Relaxed structures: Au

One point defect at a time was put into pure Au: Au vacancy; H interstitial; C interstitial. The perfect cell has 27 atoms. Its lattice was held, and the atoms relaxed.

A neutral Au vacancy in Au (Fm-3m), 27-atom cell, relaxed in PBEsol (Quantum ESPRESSO):
{"group": "Fm-3m", "cell": {"a": 12.239}, "sites": [["Au", "24e", 0, 0, 0.3326], ["Au", "32f", 0.1668, 0.1668, 0.3332], ["Au", "48h", 0, 0.1638, 0.1638]]}

A neutral H interstitial in Au (Fm-3m), 27-atom cell, relaxed in PBEsol (Quantum ESPRESSO):
{"group": "F-43m", "cell": {"a": 12.239}, "sites": [["Au", "4a", 0, 0, 0], ["Au", "16e", 0.1621, 0.1621, 0.6622], ["Au", "16e", 0.1668, 0.1668, 0.3332], ["Au", "24f", 0, 0, 0.333], ["Au", "48h", 0.0004, 0.1665, 0.1665], ["H", "4d", 0.25, 0.25, 0.75]]}

A neutral C interstitial in Au (Fm-3m), 27-atom cell, relaxed in PBEsol (Quantum ESPRESSO):
{"group": "Fm-3m", "cell": {"a": 12.239}, "sites": [["Au", "4a", 0, 0, 0], ["Au", "24e", 0, 0, 0.3254], ["Au", "32f", 0.1673, 0.1673, 0.3327], ["Au", "48h", 0, 0.1664, 0.1664], ["C", "4b", 0, 0, 0.5]]}
